Relaxed structures: PtAuAgZn

In PtAuAgZn, one Pt atom in 8 was replaced by Mn, Fe or Ni. All runs used one cell of 32 atoms, in which the atoms and the lattice relaxed.

PtAuAgZn (P4mm), relaxed in PBEsol:
{"group": "P4mm", "cell": {"a": 2.869, "c": 7.489}, "sites": [["Ag", "1b", 0.5, 0.5, 0.7327], ["Au", "1a", 0, 0, 0.4572], ["Pt", "1a", 0, 0, 0.9984], ["Zn", "1b", 0.5, 0.5, 0.2133]]}

PtAuAgZn (P4mm), relaxed in r2SCAN+rVV10:
{"group": "P4mm", "cell": {"a": 2.878, "c": 7.508}, "sites": [["Ag", "1b", 0.5, 0.5, 0.733], ["Au", "1a", 0, 0, 0.456], ["Pt", "1a", 0, 0, 0.0002], ["Zn", "1b", 0.5, 0.5, 0.2125]]}

PtAuAgZn (P4mm), relaxed in HSE06:
{"group": "P4mm", "cell": {"a": 2.901, "c": 7.589}, "sites": [["Ag", "1b", 0.5, 0.5, 0.7342], ["Au", "1a", 0, 0, 0.4566], ["Pt", "1a", 0, 0, 0.0006], ["Zn", "1b", 0.5, 0.5, 0.2102]]}

PtAuAgZn (P4mm), relaxed in HSE12s:
{"group": "P4mm", "cell": {"a": 2.902, "c": 7.602}, "sites": [["Ag", "1b", 0.5, 0.5, 0.7346], ["Au", "1a", 0, 0, 0.4565], ["Pt", "1a", 0, 0, 0.0011], ["Zn", "1b", 0.5, 0.5, 0.2094]]}

Mn substituting for Pt in PtAuAgZn (P4mm), 1 in 8, spin-polarized, relaxed in r2SCAN:
{"group": "I4mm", "cell": {"a": 8.101, "c": 15.457}, "sites": [["Ag", "8d", 0, 0.2479, 0.6314], ["Ag", "8d", 0, 0.2522, 0.135], ["Au", "2a", 0, 0, 0.2742], ["Au", "2a", 0, 0, 0.7751], ["Au", "4b", 0, 0.5, 0.2716], ["Au", "8c", 0.2497, 0.2497, 0.2708], ["Mn", "2a", 0, 0, 0.0093], ["Pt", "2a", 0, 0, 0.4991], ["Pt", "4b", 0, 0.5, 0.0001], ["Pt", "8c", 0.2413, 0.2413, 0.9995], ["Zn", "8d", 0, 0.2498, 0.3959], ["Zn", "8d", 0, 0.254, 0.8905]]}

Mn substituting for Pt in PtAuAgZn (P4mm), 1 in 8, spin-polarized, relaxed in PBEsol:
{"group": "I4mm", "cell": {"a": 8.022, "c": 15.33}, "sites": [["Ag", "8d", 0, 0.2487, 0.6319], ["Ag", "8d", 0, 0.2508, 0.135], ["Au", "2a", 0, 0, 0.2735], ["Au", "2a", 0, 0, 0.7722], ["Au", "4b", 0, 0.5, 0.271], ["Au", "8c", 0.2499, 0.2499, 0.2701], ["Mn", "2a", 0, 0, 0.009], ["Pt", "2a", 0, 0, 0.5006], ["Pt", "4b", 0, 0.5, 0.0012], ["Pt", "8c", 0.242, 0.242, 0.001], ["Zn", "8d", 0, 0.25, 0.3948], ["Zn", "8d", 0, 0.2514, 0.8906]]}

Mn substituting for Pt in PtAuAgZn (P4mm), 1 in 8, spin-polarized, relaxed in r2SCAN+rVV10:
{"group": "I4mm", "cell": {"a": 8.061, "c": 15.356}, "sites": [["Ag", "8d", 0, 0.248, 0.6318], ["Ag", "8d", 0, 0.2519, 0.1351], ["Au", "2a", 0, 0, 0.2738], ["Au", "2a", 0, 0, 0.7743], ["Au", "4b", 0, 0.5, 0.2715], ["Au", "8c", 0.2498, 0.2498, 0.2707], ["Mn", "2a", 0, 0, 0.0094], ["Pt", "2a", 0, 0, 0.4994], ["Pt", "4b", 0, 0.5, 0.0004], ["Pt", "8c", 0.2418, 0.2418, 0.9999], ["Zn", "8d", 0, 0.2499, 0.3952], ["Zn", "8d", 0, 0.2533, 0.8905]]}

Mn substituting for Pt in PtAuAgZn (P4mm), 1 in 8, spin-polarized, relaxed in HSE06:
{"group": "I4mm", "cell": {"a": 8.136, "c": 15.523}, "sites": [["Ag", "8d", 0, 0.2478, 0.6309], ["Ag", "8d", 0, 0.254, 0.1352], ["Au", "2a", 0, 0, 0.2726], ["Au", "2a", 0, 0, 0.7735], ["Au", "4b", 0, 0.5, 0.2711], ["Au", "8c", 0.25, 0.25, 0.2707], ["Mn", "2a", 0, 0, 0.0119], ["Pt", "2a", 0, 0, 0.4991], ["Pt", "4b", 0, 0.5, 0.0001], ["Pt", "8c", 0.242, 0.242, 0.9995], ["Zn", "8d", 0, 0.2496, 0.3964], ["Zn", "8d", 0, 0.2551, 0.8909]]}

Mn substituting for Pt in PtAuAgZn (P4mm), 1 in 8, spin-polarized, relaxed in HSE12s:
{"group": "I4mm", "cell": {"a": 8.148, "c": 15.538}, "sites": [["Ag", "8d", 0, 0.2476, 0.6307], ["Ag", "8d", 0, 0.255, 0.1353], ["Au", "2a", 0, 0, 0.2723], ["Au", "2a", 0, 0, 0.7737], ["Au", "4b", 0, 0.5, 0.2712], ["Au", "8c", 0.25, 0.25, 0.2708], ["Mn", "2a", 0, 0, 0.0127], ["Pt", "2a", 0, 0, 0.4988], ["Pt", "4b", 0, 0.5, 0.4998], ["Pt", "8c", 0.2423, 0.2423, 0.9991], ["Zn", "8d", 0, 0.2494, 0.3968], ["Zn", "8d", 0, 0.2557, 0.891]]}

Fe substituting for Pt in PtAuAgZn (P4mm), 1 in 8, spin-polarized, relaxed in r2SCAN:
{"group": "I4mm", "cell": {"a": 8.072, "c": 15.507}, "sites": [["Ag", "8d", 0, 0.2494, 0.6308], ["Ag", "8d", 0, 0.2505, 0.1354], ["Au", "2a", 0, 0, 0.2754], ["Au", "2a", 0, 0, 0.7705], ["Au", "4b", 0, 0.5, 0.2721], ["Au", "8c", 0.2499, 0.2499, 0.2711], ["Fe", "2a", 0, 0, 0.0086], ["Pt", "2a", 0, 0, 0.4997], ["Pt", "4b", 0, 0.5, 0.4998], ["Pt", "8c", 0.2389, 0.2389, 0.9997], ["Zn", "8d", 0, 0.2497, 0.3965], ["Zn", "8d", 0, 0.2504, 0.8904]]}

Fe substituting for Pt in PtAuAgZn (P4mm), 1 in 8, spin-polarized, relaxed in PBEsol:
{"group": "I4mm", "cell": {"a": 8.007, "c": 15.333}, "sites": [["Ag", "8d", 0, 0.2492, 0.1346], ["Ag", "8d", 0, 0.2501, 0.6317], ["Au", "2a", 0, 0, 0.2738], ["Au", "2a", 0, 0, 0.7695], ["Au", "4b", 0, 0.5, 0.2719], ["Au", "8c", 0.2499, 0.2499, 0.2702], ["Fe", "2a", 0, 0, 0.0077], ["Pt", "2a", 0, 0, 0.5011], ["Pt", "4b", 0, 0.5, 0.0007], ["Pt", "8c", 0.2413, 0.2413, 0.0012], ["Zn", "8d", 0, 0.2475, 0.8912], ["Zn", "8d", 0, 0.2498, 0.3951]]}

Fe substituting for Pt in PtAuAgZn (P4mm), 1 in 8, spin-polarized, relaxed in r2SCAN+rVV10:
{"group": "I4mm", "cell": {"a": 8.032, "c": 15.406}, "sites": [["Ag", "8d", 0, 0.2496, 0.6312], ["Ag", "8d", 0, 0.2503, 0.1354], ["Au", "2a", 0, 0, 0.2748], ["Au", "2a", 0, 0, 0.7701], ["Au", "4b", 0, 0.5, 0.2721], ["Au", "8c", 0.2499, 0.2499, 0.2709], ["Fe", "2a", 0, 0, 0.0087], ["Pt", "2a", 0, 0, 0.5001], ["Pt", "4b", 0, 0.5, 0.0001], ["Pt", "8c", 0.2397, 0.2397, 0.0001], ["Zn", "8d", 0, 0.2498, 0.8904], ["Zn", "8d", 0, 0.2498, 0.3959]]}

Fe substituting for Pt in PtAuAgZn (P4mm), 1 in 8, spin-polarized, relaxed in HSE06:
{"group": "I4mm", "cell": {"a": 8.1, "c": 15.606}, "sites": [["Ag", "8d", 0, 0.249, 0.6303], ["Ag", "8d", 0, 0.2523, 0.1356], ["Au", "2a", 0, 0, 0.2742], ["Au", "2a", 0, 0, 0.7699], ["Au", "4b", 0, 0.5, 0.2713], ["Au", "8c", 0.2499, 0.2499, 0.7708], ["Fe", "2a", 0, 0, 0.0107], ["Pt", "2a", 0, 0, 0.4998], ["Pt", "4b", 0, 0.5, 0], ["Pt", "8c", 0.2392, 0.2392, 0.9998], ["Zn", "8d", 0, 0.2497, 0.3971], ["Zn", "8d", 0, 0.2526, 0.8905]]}

Fe substituting for Pt in PtAuAgZn (P4mm), 1 in 8, spin-polarized, relaxed in HSE12s:
{"group": "I4mm", "cell": {"a": 8.113, "c": 15.626}, "sites": [["Ag", "8d", 0, 0.2487, 0.6301], ["Ag", "8d", 0, 0.2534, 0.1356], ["Au", "2a", 0, 0, 0.2738], ["Au", "2a", 0, 0, 0.7703], ["Au", "4b", 0, 0.5, 0.2714], ["Au", "8c", 0.2499, 0.2499, 0.7709], ["Fe", "2a", 0, 0, 0.0118], ["Pt", "2a", 0, 0, 0.4994], ["Pt", "4b", 0, 0.5, 0.4997], ["Pt", "8c", 0.2396, 0.2396, 0.9994], ["Zn", "8d", 0, 0.2494, 0.3974], ["Zn", "8d", 0, 0.2536, 0.8907]]}

Ni substituting for Pt in PtAuAgZn (P4mm), 1 in 8, relaxed in r2SCAN:
{"group": "I4mm", "cell": {"a": 8.142, "c": 15.13}, "sites": [["Ag", "8d", 0, 0.247, 0.1317], ["Ag", "8d", 0, 0.2509, 0.633], ["Au", "2a", 0, 0, 0.2724], ["Au", "2a", 0, 0, 0.7719], ["Au", "4b", 0, 0.5, 0.2732], ["Au", "8c", 0.2497, 0.2497, 0.2717], ["Ni", "2a", 0, 0, 0.0008], ["Pt", "2a", 0, 0, 0.5001], ["Pt", "4b", 0, 0.5, 0.4989], ["Pt", "8c", 0.2467, 0.2467, 0.9997], ["Zn", "8d", 0, 0.2432, 0.8954], ["Zn", "8d", 0, 0.2499, 0.3945]]}

Ni substituting for Pt in PtAuAgZn (P4mm), 1 in 8, relaxed in PBEsol:
{"group": "I4mm", "cell": {"a": 8.076, "c": 15.0}, "sites": [["Ag", "8d", 0, 0.2472, 0.1321], ["Ag", "8d", 0, 0.2511, 0.6333], ["Au", "2a", 0, 0, 0.2714], ["Au", "2a", 0, 0, 0.7705], ["Au", "4b", 0, 0.5, 0.2723], ["Au", "8c", 0.2499, 0.2499, 0.271], ["Ni", "2a", 0, 0, 0.0025], ["Pt", "2a", 0, 0, 0.5012], ["Pt", "4b", 0, 0.5, 0.0001], ["Pt", "8c", 0.2471, 0.2471, 0.0009], ["Zn", "8d", 0, 0.2432, 0.8948], ["Zn", "8d", 0, 0.2499, 0.3936]]}

Ni substituting for Pt in PtAuAgZn (P4mm), 1 in 8, relaxed in r2SCAN+rVV10:
{"group": "I4mm", "cell": {"a": 8.104, "c": 15.03}, "sites": [["Ag", "8d", 0, 0.247, 0.132], ["Ag", "8d", 0, 0.251, 0.6332], ["Au", "2a", 0, 0, 0.2722], ["Au", "2a", 0, 0, 0.7714], ["Au", "4b", 0, 0.5, 0.273], ["Au", "8c", 0.2497, 0.2497, 0.2716], ["Ni", "2a", 0, 0, 0.0013], ["Pt", "2a", 0, 0, 0.5004], ["Pt", "4b", 0, 0.5, 0.4992], ["Pt", "8c", 0.2467, 0.2467, 0], ["Zn", "8d", 0, 0.2431, 0.8951], ["Zn", "8d", 0, 0.2499, 0.3941]]}

Ni substituting for Pt in PtAuAgZn (P4mm), 1 in 8, relaxed in HSE06:
{"group": "I4mm", "cell": {"a": 8.176, "c": 15.171}, "sites": [["Ag", "8d", 0, 0.2473, 0.1315], ["Ag", "8d", 0, 0.2506, 0.6326], ["Au", "2a", 0, 0, 0.272], ["Au", "2a", 0, 0, 0.7716], ["Au", "4b", 0, 0.5, 0.2724], ["Au", "8c", 0.2498, 0.2498, 0.2713], ["Ni", "2a", 0, 0, 0.0005], ["Pt", "2a", 0, 0, 0.4999], ["Pt", "4b", 0, 0.5, 0.4993], ["Pt", "8c", 0.2472, 0.2472, 0.9998], ["Zn", "8d", 0, 0.2441, 0.8963], ["Zn", "8d", 0, 0.2502, 0.3951]]}

Ni substituting for Pt in PtAuAgZn (P4mm), 1 in 8, relaxed in HSE12s:
{"group": "I4mm", "cell": {"a": 8.173, "c": 15.222}, "sites": [["Ag", "8d", 0, 0.2475, 0.1314], ["Ag", "8d", 0, 0.2504, 0.6323], ["Au", "2a", 0, 0, 0.2723], ["Au", "2a", 0, 0, 0.7717], ["Au", "4b", 0, 0.5, 0.2724], ["Au", "8c", 0.2498, 0.2498, 0.2713], ["Ni", "2a", 0, 0, 0.0003], ["Pt", "2a", 0, 0, 0.4996], ["Pt", "4b", 0, 0.5, 0.4991], ["Pt", "8c", 0.2467, 0.2467, 0.9994], ["Zn", "8d", 0, 0.2445, 0.8965], ["Zn", "8d", 0, 0.2502, 0.3957]]}
